Relaxed structures: Zr2Ni

The amount of Ag in Zr2Ni was varied, by putting it in place of one Ni atom in cells of 24 and 12 atoms. In each cell the atoms and the lattice relaxed.

Ag substituting for Ni in Zr2Ni (I4/mcm), 12.5% Ag, relaxed in PBE (our DFT code):
{"group": "I422", "cell": {"a": 9.29, "c": 10.477}, "sites": [["Ag", "2a", 0, 0, 0], ["Ni", "2b", 0, 0, 0.5], ["Ni", "4c", 0, 0.5, 0], ["Ni", "4d", 0, 0.5, 0.25], ["Ni", "4e", 0, 0, 0.2545], ["Zr", "16k", 0.0873, 0.2475, 0.374], ["Zr", "16k", 0.0894, 0.2596, 0.8725]]}

Ag substituting for Ni in Zr2Ni (I4/mcm), 25% Ag, relaxed in PBE (our DFT code):
{"group": "P422", "cell": {"a": 6.614, "c": 5.271}, "sites": [["Ag", "1b", 0, 0, 0.5], ["Ni", "1a", 0, 0, 0], ["Ni", "1c", 0.5, 0.5, 0], ["Ni", "1d", 0.5, 0.5, 0.5], ["Zr", "8p", 0.1674, 0.3464, 0.7575]]}

Ag substituting for Ni in Zr2Ni (I4/mcm), 25% Ag, relaxed in r2SCAN (our DFT code):
{"group": "P422", "cell": {"a": 6.58, "c": 5.281}, "sites": [["Ag", "1b", 0, 0, 0.5], ["Ni", "1a", 0, 0, 0], ["Ni", "1c", 0.5, 0.5, 0], ["Ni", "1d", 0.5, 0.5, 0.5], ["Zr", "8p", 0.1681, 0.3456, 0.7576]]}

Ag substituting for Ni in Zr2Ni (I4/mcm), 25% Ag, relaxed in PBEsol (CP2K):
{"group": "P422", "cell": {"a": 6.532, "c": 5.189}, "sites": [["Ag", "1b", 0, 0, 0.5], ["Ni", "1a", 0, 0, 0], ["Ni", "1c", 0.5, 0.5, 0], ["Ni", "1d", 0.5, 0.5, 0.5], ["Zr", "8p", 0.1672, 0.3465, 0.7576]]}
